Computed properties of BaZrO2F2 (R3m)

The starting structure is that of YOF (R-3m), with Y replaced by equal parts of Ba and Zr in one ordered arrangement.

We optimised the atoms and lattice with plane-wave PBE in GPAW, keeping the symmetry. We then ran the hybrid HSE06@PBE (GPAW) and r2SCAN (VASP) on the result. For comparison we relaxed it with the machine-learned potential SevenNet-0.

Computing times, on virtual CPUs of a shared server
Method | k-points | One run
PBE (GPAW) | 8×8×8 | 2.7 min on 6 CPUs
r2SCAN (VASP) | 8×8×8 | not given
HSE06@PBE (GPAW) | 5×5×5 | 17 min on 4 CPUs
SevenNet-0 | n/a | under 1 s on 1 CPU
One run is the wall time to compute the 6-atom cell from scratch, at fixed geometry with those k-points, plus any analysis of its bands, orbitals and charges, which differs between methods.

A machine-learned potential finds that this structure, once disturbed, distorts and gains at least 90 meV per atom. The HSE06@PBE k-mesh misses a band edge, which was reached by a step of 0.16 eV along the PBE bands.

Property | Method and value
Band gap (eV) | PBE gives 4.15, HSE06@PBE gives 6.10, r2SCAN gives 4.58
Formation energy (eV/atom) | PBE gives −3.375, SevenNet-0 gives −3.354
Volume per atom (Å³) | PBE gives 14.98, SevenNet-0 gives 15.20
Bulk modulus (GPa) | SevenNet-0 gives 114

In PBE the gap is nearly direct; the valence edge is mainly O p; the conduction edge is mainly Zr d.

At 0 K, SevenNet-0 finds it unstable, with imaginary vibration in a supercell of 24 atoms (down to 60i cm⁻¹).

The crystal is trigonal, R3m (No. 160, hexagonal axes), with a = 3.900 Å, c = 20.473 Å. Its sites are O 3a (0, 0, 0.3541), 3a (0, 0, 0.6037); F 3a (0, 0, 0.8878), 3a (0, 0, 0.1488); Zr 3a (0, 0, 0.2597); Ba 3a (0, 0, 0.7459). Ba has 4 F at 2.66 to 2.91 and 4 O at 2.55 to 2.91 Å; Zr has 4 F at 2.27 to 2.39 and 4 O at 1.93 to 2.26 Å.